Relaxed structures: KN3

Films of KN3 were cut with (10-10) or (11-20) faces. Each has the bulk's composition, and bare surfaces. The in-plane lattice was held at the bulk's, and all atoms relaxed.

KN3 (R-3m), relaxed in PBEsol+D3(BJ) (SIESTA):
{"group": "R-3m", "cell": {"a": 4.091, "c": 16.159}, "sites": [["K", "3a", 0, 0, 0], ["N", "3b", 0, 0, 0.5], ["N", "6c", 0, 0, 0.425]]}

The (10-10) surface of KN3 (R-3m), 10.7 Å film, relaxed in HSE06 (VASP):
36
Lattice="16.2346 0 0 0 4.2207 0 0 0 22.5352" pbc="T T F"
N 12.04 2.11 6.319
K 5.171 2.11 6.424
N 13.194 2.11 6.582
N 14.329 2.11 6.851
N 3.853 0 7.261
K 10.976 0 7.614
N 2.762 0 7.731
N 1.704 0 8.2
N 6.907 2.11 8.433
N 8.072 2.11 8.62
N 9.225 2.11 8.804
K 16.094 2.11 8.843
K 5.374 0 9.954
N 12.34 0 10.103
N 13.509 0 10.212
N 14.676 0 10.325
N 3.844 2.11 10.981
N 2.706 2.11 11.268
K 10.823 2.11 11.268
N 1.568 2.11 11.554
N 6.97 0 12.211
N 8.137 0 12.323
N 9.306 0 12.433
K 0.038 0 12.582
K 5.552 2.11 13.692
N 12.421 2.11 13.732
N 13.575 2.11 13.915
N 14.739 2.11 14.103
N 3.708 0 14.335
N 2.649 0 14.804
K 10.671 0 14.922
N 1.558 0 15.275
N 7.318 2.11 15.684
N 8.452 2.11 15.953
K 0.24 2.11 16.111
N 9.606 2.11 16.216

The (10-10) surface of KN3 (R-3m), 10.7 Å film, relaxed in PBEsol (GPAW):
36
Lattice="16.131 0 0 0 4.1289 0 0 0 22.5352" pbc="T T F"
N 12.001 2.064 6.436
K 5.149 2.064 6.452
N 13.158 2.064 6.722
N 14.296 2.064 7.008
N 3.844 0 7.302
K 10.92 0 7.696
N 2.768 0 7.822
N 1.724 0 8.34
N 6.85 2.064 8.436
N 8.019 2.064 8.643
N 9.177 2.064 8.846
K 16.031 2.064 8.971
K 5.333 0 9.919
N 12.265 0 10.136
N 13.44 0 10.266
N 14.611 0 10.399
N 3.826 2.064 10.952
N 2.689 2.064 11.268
K 10.754 2.064 11.268
N 1.551 2.064 11.583
N 6.897 0 12.136
N 8.068 0 12.269
N 9.243 0 12.399
K 0.044 0 12.616
K 5.477 2.064 13.565
N 12.331 2.064 13.689
N 13.489 2.064 13.892
N 14.658 2.064 14.099
N 3.653 0 14.195
N 2.609 0 14.714
K 10.588 0 14.839
N 1.533 0 15.233
N 7.212 2.064 15.527
N 8.35 2.064 15.813
K 0.228 2.064 16.084
N 9.507 2.064 16.099

The (10-10) surface of KN3 (R-3m), 10.7 Å film, relaxed in r2SCAN (VASP):
36
Lattice="16.2844 0 0 0 4.1514 0 0 0 22.5352" pbc="T T F"
N 12.03 2.076 6.305
K 5.157 2.076 6.416
N 13.125 2.076 6.772
N 14.203 2.076 7.242
N 3.829 0 7.32
K 11.012 0 7.69
N 2.77 0 7.875
N 1.743 0 8.426
N 6.919 2.076 8.388
N 8.083 2.076 8.623
N 9.237 2.076 8.85
K 16.145 2.076 9.041
K 5.375 0 9.878
N 12.378 0 10.125
N 13.548 0 10.293
N 14.714 0 10.466
N 3.843 2.076 10.924
N 2.714 2.076 11.268
K 10.856 2.076 11.268
N 1.585 2.076 11.611
N 6.999 0 12.069
N 8.165 0 12.242
N 9.334 0 12.41
K 0.054 0 12.657
K 5.568 2.076 13.494
N 12.476 2.076 13.686
N 13.629 2.076 13.913
N 3.686 0 14.11
N 14.793 2.076 14.148
N 2.658 0 14.66
K 10.7 0 14.845
N 1.6 0 15.215
N 7.51 2.076 15.293
N 8.587 2.076 15.763
K 0.272 2.076 16.119
N 9.683 2.076 16.23

The (11-20) surface of KN3 (R-3m), 10.3 Å film, relaxed in HSE06 (VASP):
20
Lattice="5.9348 -0.0345 0 -2.9629 6.6832 0 0 0 21.2578" pbc="T T F"
N 2.967 -0.017 6.503
N 3.918 0.671 6.505
K -1.481 3.342 6.531
N -0.946 5.978 6.505
K 0 0 8.456
N 0.421 2.832 8.515
N 1.486 3.324 8.515
N 2.551 3.817 8.515
N 2.967 -0.017 10.629
N 4.041 0.458 10.629
K -1.481 3.342 10.629
N -1.069 6.19 10.629
N 0.421 2.832 12.743
N 1.486 3.324 12.743
N 2.551 3.817 12.743
K 0 0 12.802
K -1.481 3.342 14.726
N 2.967 -0.017 14.754
N 3.918 0.671 14.753
N -0.946 5.978 14.753

The (11-20) surface of KN3 (R-3m), 10.3 Å film, relaxed in PBEsol (GPAW):
20
Lattice="5.8817 0 0 -2.8984 6.5377 0 0 0 21.2578" pbc="T T F"
N 2.941 0 6.579
N 3.912 0.671 6.579
K -1.449 3.269 6.593
N -0.929 5.866 6.579
K 0 0 8.498
N 0.416 2.783 8.551
N 1.492 3.269 8.551
N 2.567 3.755 8.551
N 2.941 0 10.629
N 4.024 0.473 10.629
K -1.449 3.269 10.629
N -1.041 6.065 10.629
N 0.416 2.783 12.707
N 1.492 3.269 12.707
N 2.567 3.755 12.707
K 0 0 12.76
N 2.941 0 14.679
N 3.912 0.671 14.678
K -1.449 3.269 14.664
N -0.929 5.866 14.678

The (11-20) surface of KN3 (R-3m), 10.3 Å film, relaxed in r2SCAN (VASP):
20
Lattice="5.9337 0.0089 0 -2.9142 6.5734 0 0 0 21.2578" pbc="T T F"
N 2.967 0.004 6.577
N 3.94 0.674 6.576
K -1.457 3.287 6.556
N -0.92 5.909 6.576
K 0 0 8.498
N 0.434 2.805 8.539
N 1.51 3.291 8.54
N 2.585 3.778 8.539
N 2.967 0.004 10.629
N 4.051 0.475 10.629
K -1.457 3.287 10.629
N -1.031 6.108 10.629
N 0.434 2.805 12.719
N 1.51 3.291 12.717
N 2.585 3.778 12.719
K 0 0 12.76
N 2.967 0.004 14.68
N 3.94 0.674 14.682
K -1.457 3.287 14.702
N -0.92 5.909 14.682

The (11-20) surface of KN3 (R-3m), 10.3 Å film, relaxed in PBEsol+D3(BJ) (SIESTA):
20
Lattice="5.8808 0.0236 0 -2.8717 6.4775 0 0 0 21.2578" pbc="T T F"
N 2.94 0.012 6.611
N 3.963 0.663 6.607
K -1.436 3.239 6.604
N -0.954 5.838 6.607
K 0 0 8.532
N 0.396 2.763 8.573
N 1.505 3.251 8.574
N 2.613 3.738 8.573
N 2.94 0.012 10.629
N 4.053 0.494 10.629
K -1.436 3.239 10.629
N -1.044 6.007 10.629
K 0 0 12.725
N 0.396 2.763 12.685
N 1.505 3.251 12.684
N 2.613 3.738 12.685
N 2.94 0.012 14.647
N 3.963 0.663 14.651
K -1.436 3.239 14.654
N -0.954 5.838 14.651
